Relaxed structures: In4Ga4PSb7

One point defect at a time was put into In4Ga4PSb7: Sb vacancy (site 3 of 7); P-on-Sb antisite (site 4 of 7). The perfect cell has 32 atoms. Its lattice was held, and the atoms relaxed.

In4Ga4PSb7 (Pm), relaxed in r2SCAN:
{"group": "Pm", "cell": {"a": 6.254, "b": 4.426, "c": 17.692, "beta": 90.01}, "sites": [["Ga", "1a", 0.0041, 0, 0.4825], ["Ga", "1a", 0.0048, 0, 0.2623], ["Ga", "1a", 0.0088, 0, 0.0037], ["Ga", "1b", 0.5066, 0.5, 0.8806], ["In", "1a", 0.0081, 0, 0.7509], ["In", "1b", 0.4573, 0.5, 0.3737], ["In", "1b", 0.5047, 0.5, 0.6205], ["In", "1b", 0.507, 0.5, 0.1257], ["P", "1a", 0.2283, 0, 0.3726], ["Sb", "1a", 0.2325, 0, 0.1327], ["Sb", "1a", 0.2333, 0, 0.6112], ["Sb", "1a", 0.2685, 0, 0.8834], ["Sb", "1b", 0.7365, 0.5, 0.7558], ["Sb", "1b", 0.764, 0.5, 0.256], ["Sb", "1b", 0.7648, 0.5, 0.4912], ["Sb", "1b", 0.7706, 0.5, 0.9972]]}

In4Ga4PSb7 (Pm), relaxed in PBEsol:
{"group": "Pm", "cell": {"a": 6.226, "b": 4.406, "c": 17.624, "beta": 90.01}, "sites": [["Ga", "1a", 0.0039, 0, 0.4822], ["Ga", "1a", 0.0045, 0, 0.2625], ["Ga", "1a", 0.0088, 0, 0.004], ["Ga", "1b", 0.5063, 0.5, 0.8807], ["In", "1a", 0.0093, 0, 0.7507], ["In", "1b", 0.4564, 0.5, 0.3736], ["In", "1b", 0.5055, 0.5, 0.6204], ["In", "1b", 0.5072, 0.5, 0.1259], ["P", "1a", 0.2293, 0, 0.3726], ["Sb", "1a", 0.2325, 0, 0.133], ["Sb", "1a", 0.233, 0, 0.6109], ["Sb", "1a", 0.2678, 0, 0.8834], ["Sb", "1b", 0.7366, 0.5, 0.7558], ["Sb", "1b", 0.7639, 0.5, 0.2563], ["Sb", "1b", 0.7646, 0.5, 0.4909], ["Sb", "1b", 0.7704, 0.5, 0.9973]]}

A neutral Sb vacancy (site 3 of 7) in In4Ga4PSb7 (Pm), 32-atom cell, relaxed in r2SCAN:
31
Lattice="-6.2543 -4.4264 -0.0008 6.2543 -4.4264 0.0008 0.0021 4.4264 17.6921" pbc="T T T"
In 3.093 -2.213 2.047
Sb -1.429 -4.422 2.294
Sb 4.825 -4.431 2.295
In -3.177 -2.213 2.298
Sb 1.494 -2.213 4.427
Sb 1.469 -6.64 4.648
Ga -0.046 -4.415 4.654
Ga -0.046 -0.011 4.654
P -1.446 -4.421 6.634
In 3.368 -2.213 6.585
P -1.446 -0.006 6.634
In -2.927 -2.213 6.839
Ga -0.07 -4.422 8.616
Ga -0.07 -0.005 8.616
Sb 1.45 -2.213 8.69
Sb -4.804 -2.213 9.075
Sb -1.618 -4.268 10.872
In 3.161 -2.213 10.946
Sb -1.618 -0.159 10.872
In -3.575 -2.213 11.89
In 0.097 -4.594 13.118
In 0.097 0.167 13.118
Sb 1.669 -2.213 13.336
Ga -3.051 -2.213 15.099
Ga 3.13 -2.213 15.54
Sb 4.679 -0.053 15.477
Sb -1.575 0.053 15.476
Sb 1.528 2.213 17.326
Sb 1.49 -2.213 17.639
Ga -0.004 0.01 17.685
Ga -0.004 4.416 17.685

A neutral Sb vacancy (site 3 of 7) in In4Ga4PSb7 (Pm), 32-atom cell, relaxed in PBEsol:
31
Lattice="-6.2258 -4.4056 -0.0008 6.2258 -4.4056 0.0008 0.0022 4.4056 17.6236" pbc="T T T"
In 3.063 -2.203 2.013
Sb -1.41 -4.399 2.283
Sb 4.816 -4.412 2.284
In -3.182 -2.203 2.294
Sb 1.494 -2.203 4.404
Ga -0.057 -4.391 4.648
Ga -0.057 -0.015 4.648
Sb 1.463 -6.608 4.65
P -1.449 -4.401 6.621
In 3.347 -2.203 6.572
P -1.449 -0.005 6.621
In -2.919 -2.203 6.85
Ga -0.079 -4.402 8.605
Ga -0.079 -0.004 8.605
Sb 1.439 -2.203 8.671
Sb -4.78 -2.203 9.094
Sb -1.632 -4.218 10.846
Sb -1.632 -0.187 10.846
In 3.151 -2.203 10.925
In -3.599 -2.203 11.929
In 0.145 -4.659 13.039
In 0.145 0.253 13.039
Sb 1.613 -2.203 13.278
Ga -3.017 -2.203 14.957
Ga 3.118 -2.203 15.446
Sb 4.679 -0.058 15.386
Sb -1.547 0.058 15.386
Sb 1.55 2.203 17.207
Sb 1.494 -2.203 17.558
Ga -0.003 0.016 17.599
Ga -0.003 4.389 17.599

A neutral P-on-Sb antisite (site 4 of 7) in In4Ga4PSb7 (Pm), 32-atom cell, relaxed in r2SCAN:
32
Lattice="-6.2543 -4.4264 -0.0008 6.2543 -4.4264 0.0008 0.0021 4.4264 17.6921" pbc="T T T"
Ga -0.069 -4.426 0.087
In -3.185 -2.212 2.227
In 3.07 -2.214 2.228
Sb 4.802 -4.426 2.304
Sb -1.458 -4.426 2.401
Sb 1.467 -6.637 4.549
Sb 1.467 -2.216 4.549
Ga -0.046 0 4.634
Ga -0.05 -4.426 4.739
P -1.432 0 6.604
P -1.439 -4.426 6.727
In -2.885 -2.204 6.652
In 3.369 -2.222 6.653
Ga -0.016 0 8.552
Ga -0.105 -4.426 8.768
Sb -4.792 -2.211 8.761
Sb 1.462 -2.215 8.762
P -1.459 -4.426 10.808
Sb -1.463 0 10.816
In -3.019 -2.357 10.956
In 3.235 -2.069 10.957
In -0.077 -4.426 13.046
Sb -4.59 -2.209 13.294
Sb 1.664 -2.217 13.295
In -0.035 0 13.283
Ga -3.18 -2.213 15.535
Ga 3.074 -2.214 15.535
Sb 4.593 0 15.493
Sb -1.679 0 15.628
Sb 1.439 -2.209 17.623
Sb 1.439 2.209 17.623
Ga 6.19 0 17.678

A neutral P-on-Sb antisite (site 4 of 7) in In4Ga4PSb7 (Pm), 32-atom cell, relaxed in PBEsol:
32
Lattice="-6.2258 -4.4056 -0.0008 6.2258 -4.4056 0.0008 0.0022 4.4056 17.6236" pbc="T T T"
Ga -0.07 -4.406 0.095
In -3.172 -2.202 2.22
In 3.054 -2.204 2.221
Sb 4.782 -4.406 2.297
Sb -1.45 -4.406 2.402
Sb 1.461 -6.606 4.535
Sb 1.461 -2.205 4.535
Ga -0.046 0 4.619
Ga -0.05 -4.406 4.73
In -2.869 -2.195 6.628
In 3.357 -2.211 6.629
P -1.433 0 6.577
P -1.439 -4.406 6.706
Ga -0.014 0 8.513
Ga -0.105 -4.406 8.735
Sb -4.771 -2.199 8.725
Sb 1.455 -2.207 8.726
P -1.455 -4.406 10.765
Sb -1.456 0 10.771
In -3.006 -2.347 10.912
In 3.22 -2.058 10.912
In -0.081 -4.406 12.987
Sb -4.57 -2.197 13.239
Sb 1.655 -2.208 13.24
In -0.037 0 13.229
Sb 4.578 0 15.425
Ga -3.163 -2.202 15.472
Ga 3.062 -2.203 15.473
Sb -1.667 0 15.568
Sb 1.434 -2.199 17.555
Ga 6.16 0 17.608
Sb 1.434 2.199 17.555
